Relaxed structures: InAlP2

In InAlP2, one In atom in 13 was replaced by Zn, Cd or Sn. All runs used one cell of 52 atoms, in which the atoms and the lattice relaxed.

Zn substituting for In in InAlP2 (R3m), 1 in 13, relaxed in PBE:
{"group": "R3", "cell": {"a": 14.52, "c": 19.864}, "sites": [["Al", "3a", 0, 0, 0.4899], ["Al", "9b", 0.0257, 0.4352, 0.1567], ["Al", "9b", 0.0509, 0.8721, 0.8258], ["Al", "9b", 0.1019, 0.7434, 0.1566], ["Al", "9b", 0.1763, 0.0505, 0.1555], ["In", "9b", 0.0291, 0.4407, 0.6571], ["In", "9b", 0.0523, 0.8726, 0.3243], ["In", "9b", 0.1053, 0.7422, 0.658], ["In", "9b", 0.1799, 0.0521, 0.6586], ["P", "3a", 0, 0, 0.1146], ["P", "3a", 0, 0, 0.6092], ["P", "9b", 0.0254, 0.4349, 0.2759], ["P", "9b", 0.0262, 0.4368, 0.787], ["P", "9b", 0.047, 0.8799, 0.9447], ["P", "9b", 0.0516, 0.872, 0.4539], ["P", "9b", 0.1009, 0.7418, 0.2759], ["P", "9b", 0.1029, 0.7444, 0.7878], ["P", "9b", 0.1794, 0.0511, 0.7878], ["P", "9b", 0.1805, 0.0525, 0.2751], ["Zn", "3a", 0, 0, 0.9937]]}

Cd substituting for In in InAlP2 (R3m), 1 in 13, relaxed in PBE:
{"group": "R3", "cell": {"a": 14.56, "c": 19.936}, "sites": [["Al", "3a", 0, 0, 0.4901], ["Al", "9b", 0.0253, 0.4354, 0.1566], ["Al", "9b", 0.0516, 0.8712, 0.8236], ["Al", "9b", 0.1024, 0.7439, 0.1566], ["Al", "9b", 0.178, 0.0511, 0.1576], ["Cd", "3a", 0, 0, 0.9954], ["In", "9b", 0.0281, 0.4384, 0.6581], ["In", "9b", 0.0515, 0.8718, 0.3248], ["In", "9b", 0.1032, 0.7419, 0.6573], ["In", "9b", 0.1796, 0.051, 0.6579], ["P", "3a", 0, 0, 0.1228], ["P", "3a", 0, 0, 0.6091], ["P", "9b", 0.025, 0.4356, 0.2757], ["P", "9b", 0.0265, 0.4363, 0.7875], ["P", "9b", 0.0506, 0.8736, 0.9416], ["P", "9b", 0.0514, 0.8717, 0.4542], ["P", "9b", 0.1026, 0.7436, 0.2757], ["P", "9b", 0.1031, 0.7432, 0.7867], ["P", "9b", 0.1794, 0.0513, 0.787], ["P", "9b", 0.1805, 0.0518, 0.2766]]}

Sn substituting for In in InAlP2 (R3m), 1 in 13, relaxed in PBE:
{"group": "R3", "cell": {"a": 14.586, "c": 19.966}, "sites": [["Al", "3a", 0, 0, 0.7211], ["Al", "9b", 0.0258, 0.4361, 0.3877], ["Al", "9b", 0.0509, 0.8728, 0.0531], ["Al", "9b", 0.1023, 0.7429, 0.3879], ["Al", "9b", 0.1813, 0.0517, 0.3883], ["In", "9b", 0.0248, 0.4346, 0.8893], ["In", "9b", 0.0519, 0.8722, 0.5556], ["In", "9b", 0.1033, 0.7455, 0.8893], ["In", "9b", 0.1797, 0.0522, 0.888], ["P", "3a", 0, 0, 0.3525], ["P", "3a", 0, 0, 0.8397], ["P", "9b", 0.0255, 0.4362, 0.0187], ["P", "9b", 0.0259, 0.4354, 0.5063], ["P", "9b", 0.0513, 0.8715, 0.1727], ["P", "9b", 0.0514, 0.8719, 0.6851], ["P", "9b", 0.1013, 0.7428, 0.5066], ["P", "9b", 0.1024, 0.7441, 0.0188], ["P", "9b", 0.1795, 0.052, 0.5067], ["P", "9b", 0.1798, 0.0514, 0.0178], ["Sn", "3a", 0, 0, 0.2209]]}
